Relaxed structures: TaWS4

In TaWS4, one Ta atom in 4 was replaced by Nb, La or Bi. All runs used one cell of 24 atoms, in which the atoms and the lattice relaxed.

TaWS4 (P-6m2), relaxed in r2SCAN+D3(BJ) (VASP):
{"group": "P-6m2", "cell": {"a": 3.245, "c": 12.296}, "sites": [["S", "2g", 0, 0, 0.3718], ["S", "2i", "2/3", "1/3", 0.1247], ["Ta", "1f", "2/3", "1/3", 0.5], ["W", "1a", 0, 0, 0]]}

Nb substituting for Ta in TaWS4 (P-6m2), 1 in 4, relaxed in r2SCAN+D3(BJ) (VASP):
{"group": "P-6m2", "cell": {"a": 6.494, "c": 12.278}, "sites": [["Nb", "1b", 0, 0, 0.5], ["S", "2g", 0, 0, 0.1248], ["S", "2h", "1/3", "2/3", 0.3748], ["S", "6n", 0.0001, 0.5, 0.1249], ["S", "6n", 0.3323, 0.1662, 0.3707], ["Ta", "3k", 0.5046, 0.0092, 0.5], ["W", "1c", "1/3", "2/3", 0], ["W", "3j", 0.3334, 0.1667, 0]]}

La substituting for Ta in TaWS4 (P-6m2), 1 in 4, relaxed in r2SCAN+D3(BJ) (VASP):
{"group": "P-6m2", "cell": {"a": 6.67, "c": 12.325}, "sites": [["La", "1b", 0, 0, 0.5], ["S", "2g", 0, 0, 0.1224], ["S", "2h", "1/3", "2/3", 0.3791], ["S", "6n", 0.0003, 0.5002, 0.1223], ["S", "6n", 0.364, 0.182, 0.3651], ["Ta", "3k", 0.5114, 0.0229, 0.5], ["W", "1c", "1/3", "2/3", 0], ["W", "3j", 0.3334, 0.1667, 0]]}

La substituting for Ta in TaWS4 (P-6m2), 1 in 4, relaxed in rev-vdW-DF2 (VASP):
{"group": "P-6m2", "cell": {"a": 6.667, "c": 12.292}, "sites": [["La", "1b", 0, 0, 0.5], ["S", "2g", 0, 0, 0.1239], ["S", "2h", "1/3", "2/3", 0.3772], ["S", "6n", 0.0003, 0.5002, 0.1238], ["S", "6n", 0.3644, 0.1822, 0.3636], ["Ta", "3k", 0.5098, 0.0196, 0.5], ["W", "1c", "1/3", "2/3", 0], ["W", "3j", 0.3333, 0.1667, 0]]}

Bi substituting for Ta in TaWS4 (P-6m2), 1 in 4, relaxed in r2SCAN+D3(BJ) (VASP):
{"group": "P-6m2", "cell": {"a": 6.617, "c": 12.328}, "sites": [["Bi", "1b", 0, 0, 0.5], ["S", "2g", 0, 0, 0.1229], ["S", "2h", "1/3", "2/3", 0.3774], ["S", "6n", 0.0004, 0.5002, 0.1228], ["S", "6n", 0.3619, 0.181, 0.3654], ["Ta", "3k", 0.5083, 0.0165, 0.5], ["W", "1c", "1/3", "2/3", 0], ["W", "3j", 0.3334, 0.1667, 0]]}

Bi substituting for Ta in TaWS4 (P-6m2), 1 in 4, relaxed in rev-vdW-DF2 (VASP):
{"group": "P-6m2", "cell": {"a": 6.618, "c": 12.299}, "sites": [["Bi", "1b", 0, 0, 0.5], ["S", "2g", 0, 0, 0.1245], ["S", "2h", "1/3", "2/3", 0.3757], ["S", "6n", 0.0004, 0.5002, 0.1243], ["S", "6n", 0.3632, 0.1816, 0.3637], ["Ta", "3k", 0.5068, 0.0136, 0.5], ["W", "1c", "1/3", "2/3", 0], ["W", "3j", 0.3334, 0.1667, 0]]}
